Relaxed structures: ZnTe

Shear strain was applied to ZnTe between [001] and [110]. The strain is the decrease of the right angle between them, in hundredths of a radian. Only the atoms relaxed in the strained cells.

ZnTe (F-43m), relaxed in SCAN+rVV10 (VASP):
{"group": "F-43m", "cell": {"a": 6.058}, "sites": [["Te", "4d", 0.25, 0.25, 0.75], ["Zn", "4a", 0, 0, 0]]}

ZnTe (F-43m), +1.5% shear strain between [001] and [110], relaxed in r2SCAN (VASP):
{"group": "Cm", "cell": {"a": 7.433, "b": 4.322, "c": 4.322, "beta": 124.69}, "sites": [["Te", "2a", 0.25, 0.5, 0.2517], ["Zn", "2a", 0.5, 0.5, 0.9983]]}

ZnTe (F-43m), +1.5% shear strain between [001] and [110], relaxed in PBEsol (Quantum ESPRESSO):
{"group": "Cm", "cell": {"a": 7.379, "b": 4.29, "c": 4.291, "beta": 124.69}, "sites": [["Te", "2a", 0.25, 0.5, 0.2518], ["Zn", "2a", 0, 0, 0.9982]]}

ZnTe (F-43m), +1.5% shear strain between [001] and [110], relaxed in SCAN+rVV10 (VASP):
{"group": "Cm", "cell": {"a": 7.366, "b": 4.283, "c": 4.283, "beta": 124.69}, "sites": [["Te", "2a", 0.2501, 0.5, 0.2517], ["Zn", "2a", 0.4999, 0.5, 0.9983]]}

ZnTe (F-43m), +1.5% shear strain between [001] and [110], relaxed in WC (SIESTA):
{"group": "Cm", "cell": {"a": 7.455, "b": 4.335, "c": 4.335, "beta": 124.69}, "sites": [["Te", "2a", 0.25, 0.5, 0.2519], ["Zn", "2a", 0, 0, 0.9981]]}

ZnTe (F-43m), +3% shear strain between [001] and [110], relaxed in r2SCAN (VASP):
{"group": "Cm", "cell": {"a": 7.38, "b": 4.322, "c": 4.323, "beta": 124.11}, "sites": [["Te", "2a", 0.25, 0.5, 0.2534], ["Zn", "2a", 0, 0, 0.9966]]}

ZnTe (F-43m), +3% shear strain between [001] and [110], relaxed in PBEsol (Quantum ESPRESSO):
{"group": "Cm", "cell": {"a": 7.326, "b": 4.29, "c": 4.291, "beta": 124.11}, "sites": [["Te", "2a", 0.2499, 0.5, 0.2536], ["Zn", "2a", 0.0001, 0, 0.9964]]}

ZnTe (F-43m), +3% shear strain between [001] and [110], relaxed in SCAN+rVV10 (VASP):
{"group": "Cm", "cell": {"a": 7.313, "b": 4.283, "c": 4.283, "beta": 124.11}, "sites": [["Te", "2a", 0.2501, 0.5, 0.2544], ["Zn", "2a", 0.4999, 0.5, 0.9956]]}

ZnTe (F-43m), +3% shear strain between [001] and [110], relaxed in WC (SIESTA):
{"group": "Cm", "cell": {"a": 7.402, "b": 4.335, "c": 4.335, "beta": 124.11}, "sites": [["Te", "2a", 0.2499, 0.5, 0.2538], ["Zn", "2a", 0.0001, 0, 0.9962]]}

ZnTe (F-43m), +4.5% shear strain between [001] and [110], relaxed in r2SCAN (VASP):
{"group": "Cm", "cell": {"a": 7.328, "b": 4.322, "c": 4.323, "beta": 123.54}, "sites": [["Te", "2a", 0.2498, 0.5, 0.2551], ["Zn", "2a", 0.0002, 0, 0.9949]]}

ZnTe (F-43m), +4.5% shear strain between [001] and [110], relaxed in PBEsol (Quantum ESPRESSO):
{"group": "Cm", "cell": {"a": 7.274, "b": 4.29, "c": 4.292, "beta": 123.54}, "sites": [["Te", "2a", 0.2498, 0.5, 0.2553], ["Zn", "2a", 0.0002, 0, 0.9947]]}

ZnTe (F-43m), +4.5% shear strain between [001] and [110], relaxed in SCAN+rVV10 (VASP):
{"group": "Cm", "cell": {"a": 7.261, "b": 4.283, "c": 4.284, "beta": 123.54}, "sites": [["Te", "2a", 0.2497, 0.5, 0.2551], ["Zn", "2a", 0.0003, 0, 0.9949]]}

ZnTe (F-43m), +4.5% shear strain between [001] and [110], relaxed in WC (SIESTA):
{"group": "Cm", "cell": {"a": 7.349, "b": 4.335, "c": 4.336, "beta": 123.54}, "sites": [["Te", "2a", 0.2498, 0.5, 0.2556], ["Zn", "2a", 0.0002, 0, 0.9944]]}
